Relaxed structures: HfZn2

In HfZn2, one Hf atom in 8 was replaced by Zr, Mo or W. All runs used one cell of 24 atoms, in which the atoms and the lattice relaxed.

Zr substituting for Hf in HfZn2 (Fd-3m), 1 in 8, relaxed in r2SCAN (VASP):
{"group": "P-43m", "cell": {"a": 7.284}, "sites": [["Hf", "3c", 0, 0.5, 0.5], ["Hf", "4e", 0.2498, 0.2498, 0.7502], ["Zn", "4e", 0.3753, 0.3753, 0.3753], ["Zn", "12i", 0.1256, 0.1256, 0.3761], ["Zr", "1a", 0, 0, 0]]}

Mo substituting for Hf in HfZn2 (Fd-3m), 1 in 8, relaxed in r2SCAN (VASP):
{"group": "P-43m", "cell": {"a": 7.229}, "sites": [["Hf", "3c", 0, 0.5, 0.5], ["Hf", "4e", 0.2398, 0.2398, 0.7602], ["Mo", "1a", 0, 0, 0], ["Zn", "4e", 0.3755, 0.3755, 0.3755], ["Zn", "12i", 0.1245, 0.1245, 0.3728]]}

Mo substituting for Hf in HfZn2 (Fd-3m), 1 in 8, relaxed in PBEsol (VASP):
{"group": "P-43m", "cell": {"a": 7.184}, "sites": [["Hf", "3c", 0, 0.5, 0.5], ["Hf", "4e", 0.2408, 0.2408, 0.7592], ["Mo", "1a", 0, 0, 0], ["Zn", "4e", 0.3753, 0.3753, 0.3753], ["Zn", "12i", 0.1243, 0.1243, 0.3726]]}

W substituting for Hf in HfZn2 (Fd-3m), 1 in 8, relaxed in r2SCAN (VASP):
{"group": "P-43m", "cell": {"a": 7.226}, "sites": [["Hf", "3c", 0, 0.5, 0.5], ["Hf", "4e", 0.2407, 0.2407, 0.7593], ["W", "1a", 0, 0, 0], ["Zn", "4e", 0.3754, 0.3754, 0.3754], ["Zn", "12i", 0.1243, 0.1243, 0.3724]]}

W substituting for Hf in HfZn2 (Fd-3m), 1 in 8, relaxed in PBEsol (VASP):
{"group": "P-43m", "cell": {"a": 7.181}, "sites": [["Hf", "3c", 0, 0.5, 0.5], ["Hf", "4e", 0.2418, 0.2418, 0.7582], ["W", "1a", 0, 0, 0], ["Zn", "4e", 0.3752, 0.3752, 0.3752], ["Zn", "12i", 0.1241, 0.1241, 0.3723]]}
